Relaxed structures from a DFT study of interstitial Ta in BaTiO3 (P4mm)

They can include metastable forms and reference structures, such as a clean host or a free molecule. Learned potentials proposed many of the starting structures, and made any amorphous part.

A periodic cell (26 Ba, 78 O, 1 Ta and 26 Ti atoms, charge +4, atomic moments summing to 0.9 μB), relaxed in r2SCAN:
131
Lattice="11.9159 3.972 0 0 11.9159 -4.1134 3.972 0 12.3402" pbc="T T T"
Ti 9.94 9.936 -2.164
Ti 1.851 10.07 -2.172
Ti 6.074 10.055 -2.155
Ti 9.883 13.895 -2.164
O 2.034 7.963 -1.962
Ti 3.891 8.035 -2.034
O 3.966 9.893 -1.96
O 7.938 9.916 -2
O 11.93 9.938 -2.011
O 1.989 11.912 -2.004
O 5.962 11.905 -2
O 9.942 11.9 -2.008
O 7.958 13.879 -2.019
O 11.928 13.895 -2.011
O 5.834 7.968 -1.925
Ba 7.995 3.943 0.022
Ba 3.942 3.969 0.031
Ba 11.902 7.941 -0.006
Ba 7.975 7.977 0.046
Ba 3.973 11.911 -0.001
Ba 7.976 11.934 -0.009
Ba 11.937 11.927 -0.004
O 1.989 1.988 0.112
O 5.959 1.983 0.116
O 5.959 5.958 0.081
O 9.932 5.961 0.11
O 9.945 9.942 0.117
O 9.949 13.9 0.106
O 1.986 5.963 0.16
O 1.989 9.936 0.157
O 5.962 9.94 0.165
Ba 3.99 7.953 0.629
Ti 1.982 2.029 1.946
Ti 5.935 2.016 1.947
Ti 9.965 5.949 1.95
Ti 9.938 13.89 1.94
Ti 6.013 5.925 2.048
Ti 1.939 5.954 2.004
Ti 9.955 9.94 1.955
Ti 1.954 10.009 1.999
Ti 6.015 10.007 2.009
O 3.984 1.973 2.099
O 1.978 3.944 2.116
O 5.976 3.951 2.097
O 9.943 3.953 2.092
O 7.941 5.925 2.102
O 11.924 5.942 2.091
O 9.929 7.94 2.098
O 11.914 9.913 2.117
O 7.953 9.955 2.119
O 5.976 11.939 2.116
O 9.95 11.93 2.1
O 11.909 13.92 2.123
O 3.99 5.904 2.162
O 1.952 7.923 2.184
O 6.005 7.918 2.174
O 3.962 9.978 2.185
Ba 7.961 7.946 4.02
Ba 3.955 3.948 4.084
Ba 7.969 3.942 4.082
Ba 11.914 3.972 4.09
Ba 11.918 7.934 4.078
Ba 3.962 11.946 4.075
Ba 7.965 11.939 4.068
Ba 11.939 11.942 4.083
O 1.984 1.976 4.224
O 5.965 1.98 4.217
O 5.957 5.911 4.162
O 9.957 5.934 4.171
Ba 3.96 7.96 4.153
O 13.893 9.914 4.227
O 5.958 9.978 4.192
O 9.962 9.964 4.18
O 9.931 13.926 4.247
O 13.885 13.934 4.237
Ti 5.964 1.989 6.047
Ti 5.925 5.903 6
Ti 9.978 5.903 5.99
Ti 9.976 9.944 5.994
Ti 5.925 9.965 6.01
O 7.947 5.915 6.119
Ti 13.911 5.982 6.055
O 5.922 7.954 6.118
O 9.98 7.962 6.122
Ti 13.898 9.941 6.054
O 7.956 9.988 6.132
Ti 9.943 13.838 6.072
Ti 13.893 13.931 6.067
O 3.973 1.985 6.209
O 7.951 2.005 6.21
O 5.949 3.981 6.201
O 9.947 3.986 6.208
O 13.885 3.988 6.235
O 3.982 5.949 6.194
O 11.911 5.958 6.208
O 13.891 7.947 6.217
O 3.979 9.965 6.199
O 11.918 9.955 6.21
O 5.954 11.944 6.206
O 9.942 11.934 6.211
O 13.915 11.926 6.212
O 11.905 13.933 6.229
Ba 7.951 7.939 7.624
Ba 7.942 3.966 8.148
Ba 3.96 3.956 8.154
Ba 11.936 3.973 8.179
Ba 3.98 7.955 8.163
Ba 11.931 7.96 8.157
Ba 7.944 11.906 8.184
Ba 11.951 11.938 8.166
O 5.969 2.009 8.348
O 5.965 9.934 8.345
O 13.909 9.932 8.347
O 13.917 13.897 8.336
O 5.975 5.968 8.353
O 9.906 5.991 8.384
O 13.892 5.979 8.356
O 9.93 9.923 8.37
Ti 6.009 1.953 10.173
Ti 5.851 5.845 10.174
Ti 13.996 5.985 10.188
O 3.976 2.019 10.329
O 7.944 1.998 10.341
O 5.982 4.003 10.341
O 13.89 4 10.34
Ta 10.007 5.897 10.294
O 13.904 7.964 10.343
O 9.897 3.993 10.368
O 11.906 6.007 10.363
O 7.925 6.092 10.402
Ba 15.869 3.994 12.28

A periodic cell (12 Ba, 36 O, 1 Ta and 12 Ti atoms, charge +5), relaxed in HSE06:
61
Lattice="-3.972 -7.944 -4.1134 3.972 -7.944 4.1134 -7.944 3.972 4.1134" pbc="T T T"
Ba -3.945 -8.021 -4.006
Ti -5.952 -5.976 -2.181
O -3.903 -10.072 -1.97
O -3.847 -6.082 -1.976
Ti -1.956 -5.986 -1.984
Ba -3.865 -11.981 -0.042
Ba -3.968 -8.048 -0.049
Ba -3.943 -4.04 -0.012
O -1.899 -2.09 0.04
O -9.894 -6.031 0.149
O -1.936 -6.039 0.119
Ba -7.843 -4.185 0.066
O -5.991 -2.091 0.104
O -1.974 -13.928 0.173
O -1.921 -10.028 0.237
O -5.925 -6.169 0.246
Ba 0.034 -11.9 0.496
O -6.423 -9.455 0.623
Ti -7.665 -8.214 1.822
Ti -1.978 -2.069 1.792
Ti -9.953 -5.98 1.94
Ti -1.98 -5.984 1.942
Ti -6.013 -2.1 1.869
Ti -1.863 -9.875 2.016
Ti -5.805 -5.942 2.016
O -3.903 -2.083 1.998
O -5.989 -0.036 1.954
O -3.931 -9.98 2.105
O -9.593 -8.064 2.102
O -1.932 -7.982 2.133
O -7.838 -6.309 2.119
O -3.914 -6.046 2.124
O 0.091 -5.982 2.1
O -5.926 -4.083 2.104
O -1.942 -4.032 2.118
O -9.827 -0.176 2.145
O -1.932 -0.139 2.051
O -1.945 -12.072 2.212
O 0.027 -9.96 2.205
O 2.093 -7.979 2.175
O -9.808 -4.155 2.172
O -7.839 -2.107 2.167
Ta -5.772 -10.127 2.332
O -7.904 -9.864 2.575
O -6.013 -7.98 2.587
Ba -4.085 0.013 3.414
Ba 0.032 -7.991 4.017
Ba -7.902 -4.063 4.095
Ba -3.913 -3.936 4.054
Ba -7.86 -0.076 4.079
Ba -3.913 -7.961 4.173
O -1.969 -5.965 4.175
O -5.81 -10.113 4.275
O -5.9 -5.936 4.337
O -5.809 -2.038 4.321
Ti -2.009 -6.028 5.938
O -0.001 -5.964 6.122
Ti -5.812 -5.892 6.109
Ti -6.019 -2.101 6.099
O -3.917 -5.987 6.213
O -1.979 -4.024 6.164

A periodic cell (12 Ba, 36 O, 1 Ta and 12 Ti atoms, charge +4, net moment 1 μB), relaxed in HSE06:
61
Lattice="-3.972 -7.944 -4.1134 3.972 -7.944 4.1134 -7.944 3.972 4.1134" pbc="T T T"
Ba -3.959 -7.976 -4.077
Ti -5.917 -5.997 -2.157
O -3.918 -10.012 -1.983
O -1.928 -8.019 -1.963
O -1.884 -11.973 -1.937
O -3.894 -6.058 -1.936
O -1.87 -4.064 -1.918
Ba -3.872 -11.988 -0.027
Ba -3.935 -7.99 -0.036
Ba -7.871 -4.119 0.009
Ba -3.906 -4.034 0.022
O -5.962 -2.076 0.142
O -1.891 -2.071 0.114
O -1.918 -13.944 0.179
O -5.916 -9.99 0.19
O -1.952 -9.986 0.241
O -5.928 -6.073 0.193
O -1.914 -6.051 0.153
O -9.886 -6.022 0.182
Ba 0.082 -11.95 0.664
Ti -1.926 -5.997 1.941
Ti -10.022 -5.905 1.945
Ti -5.969 -2.089 1.902
Ti -1.938 -2.088 1.887
Ti -1.898 -9.886 2.024
Ti -5.795 -5.928 1.957
Ti -9.824 -2.069 2.019
O -3.918 -2.113 2.033
O -5.955 -0.067 2.042
Ta -5.837 -10.07 2.063
Ti -7.974 -7.937 2.115
O -3.937 -6.036 2.12
O 0.065 -6.032 2.124
O -5.924 -4.063 2.123
O -1.919 -4.066 2.104
O -7.891 -2.098 2.133
O -1.913 -0.117 2.067
O -3.958 1.931 2.072
O -5.943 -11.972 2.162
O -1.968 -12.035 2.2
O -3.946 -9.968 2.192
O 0.025 -9.957 2.22
O -7.903 -9.87 2.189
O -6.033 -7.999 2.221
O -1.953 -7.995 2.168
O 2.075 -7.983 2.158
O -7.906 -6.086 2.197
Ba -3.927 -0.117 3.535
Ba -3.926 -7.974 4.14
Ba 0.047 -8.013 4.056
Ba -7.895 -4.089 4.109
Ba -3.92 -4.017 4.062
Ba -7.859 -0.081 4.087
O -1.957 -5.982 4.249
O -5.902 -10.003 4.265
O -5.894 -2.06 4.285
O -5.893 -6.015 4.35
Ti -1.953 -6.054 6.015
Ti -5.791 -5.996 6.136
Ti -6.024 -2.165 6.061
O -3.909 -5.996 6.253

A periodic cell (12 Ba, 36 O, 1 Ta and 12 Ti atoms, charge +3), relaxed in HSE06:
61
Lattice="-3.972 -7.944 -4.1134 3.972 -7.944 4.1134 -7.944 3.972 4.1134" pbc="T T T"
Ba -3.956 -8.045 -4.007
Ti -5.939 -6.003 -2.175
O -3.872 -10.054 -1.951
O -3.86 -6.076 -1.971
Ti -1.96 -5.979 -1.979
O -1.91 -4.137 -1.955
Ba -3.97 -8.047 -0.022
Ba -7.866 -4.131 0.037
Ba -3.948 -4.041 0.011
O -1.934 -6.028 0.121
O -5.974 -2.081 0.121
O -1.912 -2.077 0.098
O -1.954 -13.932 0.179
O -1.915 -10.025 0.221
O -5.902 -6.105 0.202
O -9.891 -6.027 0.156
Ba 0.026 -11.908 0.393
O -6.304 -9.586 0.46
Ti -7.503 -8.38 1.722
Ti -6.009 -2.092 1.9
Ti -2.004 -2.076 1.864
O -3.932 -13.902 2.018
Ti -1.933 -9.964 2.01
Ti -9.917 -6.008 1.956
Ti -5.889 -5.97 1.997
Ti -2.014 -6.035 1.968
O -3.924 -2.056 2.026
O -5.992 -0.049 1.986
O -3.884 -10.014 2.122
O -9.627 -8.086 2.13
O -1.933 -7.966 2.136
O -7.796 -6.267 2.114
O -3.874 -5.979 2.124
O 0.089 -5.969 2.125
O -5.932 -4.057 2.12
O -1.928 -0.083 2.076
O -1.909 -12.017 2.187
O 0.044 -9.991 2.193
O 2.023 -8.016 2.176
O -9.799 -4.152 2.173
O -1.931 -3.97 2.157
O -7.866 -2.093 2.161
Ta -5.835 -10.06 2.318
O -7.956 -10.076 2.449
O -5.799 -7.933 2.453
Ba -4.122 0.073 3.467
Ba 0.015 -7.987 4.026
Ba -7.91 -4.049 4.117
Ba 0.076 -4.038 4.079
Ba -3.936 -3.94 4.077
Ba -7.888 -0.068 4.104
Ba -3.904 -7.95 4.19
O -1.973 -5.963 4.192
O -5.859 -10.064 4.288
O -5.909 -5.957 4.338
O -5.844 -2.041 4.295
Ti -2.044 -5.957 5.969
Ti -5.89 -5.892 6.117
Ti -5.993 -2.045 6.101
O -3.924 -5.994 6.233
O -1.947 -4.062 6.191

A periodic cell (12 Ba, 36 O, 1 Ta and 12 Ti atoms, charge +1), relaxed in HSE06:
61
Lattice="-3.972 -7.944 -4.1134 3.972 -7.944 4.1134 -7.944 3.972 4.1134" pbc="T T T"
Ta -3.584 -7.565 -2.336
Ti -6.021 -5.864 -2.176
O -3.829 -9.649 -2.044
O -5.668 -7.827 -1.996
O -7.919 -5.972 -2.032
Ti -1.947 -5.911 -1.809
O -4.104 -5.705 -1.848
Ba -3.932 -11.858 -0.064
Ba -7.878 -7.923 -0.079
Ba -0.002 -7.986 0.015
Ba -8.032 -3.931 -0.021
O -1.933 -1.94 0.049
O -1.973 -13.875 0.137
O -5.872 -9.869 0.081
O -9.878 -5.976 0.073
Ba -4.013 -3.944 0.067
O -5.929 -1.98 0.122
O -2.002 -9.96 0.245
O -5.987 -5.964 0.23
O -1.945 -5.894 0.172
Ba -3.956 -7.909 0.498
Ti -5.968 -9.945 1.848
Ti -9.83 -6.033 1.883
Ti -1.98 -1.978 1.885
Ti -6.042 -1.944 1.946
Ti -1.966 -10.002 2.022
Ti -1.923 -5.974 2.041
Ti -6.018 -5.896 2.015
O -5.87 0.021 2.029
O 1.968 -11.844 2.073
O -0.006 -9.955 2.117
O -7.91 -6.032 2.139
O 0.025 -5.893 2.066
O -5.94 -3.964 2.132
O 1.96 -3.952 2.063
O -1.867 -3.831 2.089
O -7.855 -1.942 2.073
O -3.81 -1.892 2.077
O -2.059 -11.876 2.179
O -4.034 -9.939 2.213
O -5.962 -8.027 2.202
O -1.933 -7.896 2.167
O -3.916 -5.91 2.173
O -9.674 -4.104 2.211
Ba 0.051 -7.943 4.04
Ba -3.961 -3.956 3.957
Ba -7.931 0.069 4.035
Ba -7.931 -8.067 4.06
Ba -3.992 -7.963 4.107
O -1.885 -5.947 4.128
O -5.972 -1.894 4.108
O -6.007 -5.99 4.187
O -6.404 -10.349 4.522
Ti -1.94 -6.011 5.939
Ti -6.006 -1.951 5.905
Ti -6.066 -6.084 5.99
O -3.882 -6.073 6.009
O -6.076 -3.88 6.015
O -3.996 -1.957 6.036
O -1.946 -3.991 6.059
Ba -4.094 -4.088 7.389

A periodic cell (12 Ba, 36 O, 1 Ta and 12 Ti atoms, charge +5), relaxed in DD-RSH-CAM:
61
Lattice="-3.972 -7.944 -4.1134 3.972 -7.944 4.1134 -7.944 3.972 4.1134" pbc="T T T"
Ba -3.94 -8.018 -4.005
Ti -5.951 -5.978 -2.199
O -3.845 -6.084 -1.986
Ti -1.955 -5.989 -1.972
Ba -3.965 -8.045 -0.057
Ba -3.86 -11.978 -0.042
Ba -3.939 -4.047 -0.018
O -1.898 -2.088 0.013
O -1.935 -6.046 0.125
Ba -7.843 -4.194 0.055
O -5.992 -2.097 0.09
O -1.98 -13.93 0.164
O -9.891 -6.035 0.153
O -1.93 -10.028 0.258
O -5.921 -6.177 0.269
Ba 0.029 -11.879 0.501
O -6.44 -9.43 0.667
Ti -7.655 -8.211 1.832
Ti -6.019 -2.113 1.846
Ti -1.982 -2.076 1.76
Ti -9.954 -5.988 1.933
Ti -1.979 -5.983 1.947
O -5.99 -0.036 1.946
Ti -1.868 -9.854 2.024
Ti 1.926 -6.06 1.994
Ti -5.799 -5.948 2.025
O -3.9 -2.086 1.985
O -1.93 -0.157 2.043
O -3.936 -9.975 2.115
O -9.585 -8.065 2.097
O -1.937 -7.975 2.137
O -7.835 -6.313 2.112
O -3.91 -6.038 2.127
O 0.089 -5.979 2.1
O -5.926 -4.082 2.095
O -1.941 -4.027 2.103
O 0.068 -2.133 2.125
O -9.832 -0.199 2.138
O -1.941 -12.1 2.207
O 0.016 -9.952 2.205
O 2.092 -7.974 2.178
O -9.805 -4.172 2.168
O -7.829 -2.115 2.16
Ta -5.768 -10.13 2.357
O -7.903 -9.847 2.584
O -6.021 -7.974 2.601
Ba -4.085 -0.002 3.418
Ba 0.023 -7.985 4.021
Ba -3.916 -3.931 4.042
Ba -7.907 -4.065 4.098
Ba -7.861 -0.081 4.067
Ba -3.92 -7.954 4.178
O -1.97 -5.958 4.188
O -5.811 -10.117 4.291
O -5.902 -5.927 4.342
O -5.804 -2.041 4.341
Ti -2.005 -6.026 5.944
O 0.003 -5.976 6.122
Ti -5.805 -5.862 6.111
O -3.913 -5.981 6.205
O -1.972 -4.02 6.165

A periodic cell (12 Ba, 36 O, 1 Ta and 12 Ti atoms, charge +4, net moment 1 μB), relaxed in DD-RSH-CAM:
61
Lattice="-3.972 -7.944 -4.1134 3.972 -7.944 4.1134 -7.944 3.972 4.1134" pbc="T T T"
Ba -3.964 -7.965 -4.076
Ti -5.921 -5.997 -2.157
O -3.915 -10.009 -1.994
O -1.928 -8.022 -1.97
O -3.892 -6.055 -1.944
O -1.873 -4.067 -1.922
Ba -3.863 -11.989 -0.028
Ba -3.932 -7.987 -0.041
Ba -7.867 -4.122 -0.003
Ba -3.903 -4.034 0.019
O -5.965 -2.077 0.14
O -1.889 -2.07 0.109
O -1.921 -13.945 0.186
O -5.907 -9.994 0.205
O -5.92 -6.07 0.199
O -1.913 -6.053 0.161
O -9.893 -6.015 0.18
O -1.954 -9.982 0.26
Ba 0.078 -11.94 0.67
Ti -1.925 -5.996 1.938
Ti -10.021 -5.904 1.934
Ti -5.976 -2.092 1.891
Ti -1.933 -2.089 1.877
Ti -1.901 -9.876 2.032
Ti -5.792 -5.929 1.953
Ti -9.826 -2.071 2.011
O -3.913 -2.115 2.031
O -5.956 -0.068 2.043
Ta -5.832 -10.072 2.066
Ti -7.968 -7.94 2.13
O -3.939 -6.03 2.118
O 0.067 -6.035 2.122
O -5.923 -4.065 2.112
O -1.917 -4.062 2.097
O -7.889 -2.103 2.127
O -1.915 -0.122 2.069
O -3.958 1.923 2.077
O -5.941 -11.969 2.162
O -1.964 -12.048 2.197
O -3.949 -9.964 2.199
O 0.014 -9.954 2.224
O -7.902 -9.863 2.188
O -9.82 -7.997 2.167
O -6.04 -7.997 2.221
O -1.954 -7.992 2.171
O 2.072 -7.982 2.159
O -7.907 -6.091 2.187
Ba -3.926 -0.123 3.538
Ba -3.931 -7.968 4.142
Ba 0.044 -8.012 4.068
Ba -7.899 -4.098 4.103
Ba -3.917 -4.018 4.057
Ba -7.861 -0.088 4.082
O -5.901 -10.003 4.278
O -1.958 -5.981 4.259
O -5.9 -2.071 4.292
O -5.893 -6.012 4.368
Ti -1.953 -6.055 6.016
Ti -5.785 -5.99 6.143
Ti -6.025 -2.165 6.059
O -3.908 -5.996 6.251

A periodic cell (12 Ba, 36 O, 1 Ta and 12 Ti atoms, charge +3), relaxed in DD-RSH-CAM:
61
Lattice="-3.972 -7.944 -4.1134 3.972 -7.944 4.1134 -7.944 3.972 4.1134" pbc="T T T"
Ba -3.953 -8.043 -4.009
Ti -5.935 -6.002 -2.18
O -3.87 -10.056 -1.962
O -3.863 -6.075 -1.973
Ti -1.957 -5.985 -1.99
O -1.911 -4.143 -1.955
Ba -3.97 -8.049 -0.027
Ba -7.868 -4.137 0.034
Ba -3.946 -4.046 0.002
O -1.934 -6.032 0.123
O -5.973 -2.083 0.12
O -1.91 -2.075 0.086
O -1.958 -13.933 0.185
O -1.924 -10.023 0.238
O -5.902 -6.105 0.215
O -9.884 -6.034 0.168
Ba 0.025 -11.901 0.396
O -6.302 -9.586 0.482
Ti -7.5 -8.381 1.728
Ti -2 -2.078 1.843
Ti -6.009 -2.097 1.888
Ti -1.939 -9.959 2.016
Ti -9.912 -6.015 1.952
Ti -5.88 -5.967 1.999
Ti -2.008 -6.034 1.96
O -3.918 -2.057 2.017
O -5.988 -0.048 1.984
O -3.887 -10.01 2.135
O -9.63 -8.086 2.132
O -1.939 -7.963 2.136
O -7.79 -6.263 2.119
O -3.873 -5.975 2.121
O 0.083 -5.971 2.127
O -5.929 -4.051 2.116
O -1.933 -3.968 2.14
O -1.928 -0.091 2.07
O -1.913 -12.024 2.183
O 0.039 -9.988 2.191
O 2.019 -8.016 2.179
O -9.803 -4.154 2.169
O -7.864 -2.093 2.152
Ta -5.84 -10.056 2.321
O -7.965 -10.076 2.445
O -5.801 -7.923 2.453
Ba -4.118 0.064 3.466
Ba 0.011 -7.984 4.024
Ba -7.911 -4.052 4.115
Ba 0.077 -4.036 4.077
Ba -3.935 -3.936 4.074
Ba -7.883 -0.073 4.098
Ba -3.907 -7.944 4.189
O -1.976 -5.956 4.199
O -5.867 -10.058 4.295
O -5.845 -2.044 4.313
O -5.906 -5.952 4.353
Ti -2.044 -5.953 5.966
O 0.041 -5.965 6.133
Ti -5.889 -5.889 6.123
Ti -5.991 -2.051 6.108
O -3.918 -5.99 6.23
O -1.944 -4.062 6.201

A periodic cell (12 Ba, 36 O, 1 Ta and 12 Ti atoms, charge +1), relaxed in DD-RSH-CAM:
61
Lattice="-3.972 -7.944 -4.1134 3.972 -7.944 4.1134 -7.944 3.972 4.1134" pbc="T T T"
Ta -3.593 -7.577 -2.319
Ti -6.025 -5.862 -2.181
O -3.823 -9.659 -2.043
O -5.674 -7.825 -1.999
O -7.924 -5.972 -2.032
O -4.12 -5.723 -1.857
Ti -1.958 -5.92 -1.812
Ba -3.929 -11.85 -0.069
Ba -7.874 -7.924 -0.089
Ba -0.015 -7.989 0.016
Ba -8.041 -3.93 -0.025
O -1.986 -13.861 0.148
O -5.868 -9.864 0.078
O -9.871 -5.987 0.077
Ba -4.018 -3.959 0.068
O -5.929 -1.987 0.129
O -1.929 -1.937 0.058
O -1.945 -5.897 0.184
O -1.998 -9.959 0.272
O -5.986 -5.965 0.251
Ba -3.953 -7.904 0.53
Ti -5.964 -9.942 1.831
Ti -9.829 -6.035 1.869
Ti -1.977 -1.979 1.881
Ti -6.044 -1.946 1.946
Ti -1.967 -10.009 2.034
Ti -1.918 -5.971 2.043
Ti -6.03 -5.893 2.02
O -5.871 0.02 2.015
O 1.964 -11.832 2.079
O -0.004 -9.954 2.124
O -7.909 -6.035 2.141
O 0.028 -5.883 2.057
O -5.946 -3.967 2.138
O 1.966 -3.956 2.057
O -1.866 -3.829 2.088
O -7.846 -1.943 2.073
O -3.803 -1.898 2.071
O -2.059 -11.876 2.183
O -4.033 -9.941 2.211
O -5.967 -8.035 2.202
O -1.925 -7.881 2.174
O -3.905 -5.902 2.181
O -9.685 -4.126 2.201
Ba 0.056 -7.943 4.036
Ba -3.959 -3.957 3.953
Ba -7.934 0.075 4.027
Ba -7.93 -8.075 4.055
Ba -3.993 -7.959 4.1
O -1.873 -5.942 4.127
O -5.972 -1.891 4.103
O -6.012 -5.99 4.197
O -6.401 -10.346 4.545
Ti -1.935 -6.015 5.928
Ti -6.012 -1.944 5.887
Ti -6.079 -6.083 5.99
O -3.87 -6.074 6.009
O -1.941 -3.984 6.049
O -6.078 -3.868 6.014
O -3.994 -1.953 6.022
Ba -4.079 -4.075 7.372

A periodic cell (12 Ba, 36 O and 12 Ti atoms), relaxed in HSE06:
60
Lattice="-3.972 -7.944 -4.1134 3.972 -7.944 4.1134 -7.944 3.972 4.1134" pbc="T T T"
Ti -6.016 -5.924 -2.165
O -1.953 -11.937 -1.992
O -3.907 -9.938 -1.992
O -5.929 -7.967 -1.988
O -1.953 -7.955 -1.992
O -7.897 -5.957 -1.997
O -3.925 -5.965 -1.998
O -1.955 -3.992 -1.993
Ba -3.988 -7.938 -0.031
Ba -7.968 -3.974 -0.041
Ba -3.989 -3.966 -0.037
O -1.975 -13.909 0.145
O -5.944 -9.932 0.136
O -1.968 -9.932 0.135
O -9.916 -5.953 0.141
O -5.944 -5.953 0.138
O -1.971 -5.96 0.138
O -5.943 -1.988 0.146
O -1.974 -1.99 0.154
Ti -6.021 -9.988 1.945
Ti -2.05 -9.896 1.94
Ti -6.019 -6.006 1.949
Ti -10 -5.925 1.947
Ti -2.045 -5.918 1.943
Ti -9.993 -1.958 1.943
Ti -6.024 -2.033 1.95
Ti -2.06 -1.947 1.957
O -5.931 -11.878 2.119
O -1.955 -11.936 2.119
O -7.892 -9.93 2.116
O -3.916 -9.928 2.112
O 0.058 -9.941 2.114
O -1.95 -7.97 2.116
O 2.018 -7.967 2.119
O -5.923 -7.911 2.118
O -3.912 -5.957 2.117
O 0.055 -5.969 2.116
O -7.885 -5.949 2.112
O -1.954 -4.002 2.126
O -5.927 -3.944 2.121
O -7.889 -1.982 2.115
O -3.916 -1.988 2.123
O -5.93 0.027 2.121
Ba -7.957 -7.936 4.072
Ba -3.992 -7.947 4.07
Ba -0.017 -7.941 4.072
Ba -7.961 -3.959 4.081
Ba -3.992 -3.982 4.078
Ba -0.02 -3.97 4.079
Ba -7.966 0.012 4.081
Ba -3.994 0 4.085
O -5.945 -9.927 4.255
O -5.942 -5.952 4.252
O -1.972 -5.964 4.261
O -5.945 -1.985 4.252
Ti -2.044 -6.018 6.064
Ti -6.02 -5.927 6.053
Ti -6.018 -1.948 6.054
O -3.919 -5.959 6.232
Ba -3.992 -3.969 8.192

A periodic cell (12 Ba, 36 O and 12 Ti atoms), relaxed in DD-RSH-CAM:
60
Lattice="-3.972 -7.944 -4.1134 3.972 -7.944 4.1134 -7.944 3.972 4.1134" pbc="T T T"
Ti -6.015 -5.91 -2.162
O -1.961 -11.949 -1.988
O -3.916 -9.94 -1.993
O -5.937 -7.976 -1.99
O -1.962 -7.969 -1.993
O -7.896 -5.961 -1.995
O -3.927 -5.969 -1.998
O -1.962 -4.002 -1.995
Ba -3.993 -7.935 -0.037
Ba -7.968 -3.977 -0.04
Ba -3.987 -3.962 -0.037
O -5.947 -9.932 0.147
O -1.971 -9.938 0.15
O -1.975 -13.907 0.157
O -9.923 -5.952 0.153
O -5.948 -5.961 0.152
O -1.976 -5.961 0.151
O -5.95 -1.991 0.157
O -1.973 -1.99 0.16
Ti -6.011 -9.985 1.943
Ti -2.037 -9.88 1.943
Ti -6.025 -6.006 1.949
Ti -10.002 -5.907 1.949
Ti -2.05 -5.904 1.945
Ti -6.027 -2.039 1.949
Ti -9.995 -1.943 1.949
Ti -2.058 -1.933 1.953
O -1.961 -11.953 2.12
O -5.933 -11.883 2.118
O -7.89 -9.925 2.116
O -3.915 -9.932 2.115
O 0.053 -9.946 2.115
O -1.964 -7.983 2.121
O 2.01 -7.975 2.122
O -5.937 -7.914 2.117
O -7.893 -5.961 2.121
O -3.921 -5.962 2.116
O 0.052 -5.974 2.12
O -1.955 -4.009 2.123
O -5.932 -3.946 2.12
O -7.896 -1.989 2.118
O -3.923 -1.985 2.12
O -5.936 0.028 2.124
Ba -7.959 -7.931 4.082
Ba -3.995 -7.95 4.075
Ba -0.021 -7.941 4.074
Ba -7.967 -3.963 4.078
Ba -3.991 -3.968 4.078
Ba -0.017 -3.965 4.082
Ba -7.965 0.016 4.079
Ba -3.996 0.002 4.077
O -5.948 -9.925 4.266
O -5.946 -5.957 4.263
O -1.977 -5.963 4.268
O -5.948 -1.981 4.263
Ti -2.038 -6.015 6.06
Ti -6.008 -5.909 6.055
Ti -6.019 -1.934 6.056
O -3.922 -5.957 6.23
Ba -3.99 -3.958 8.19
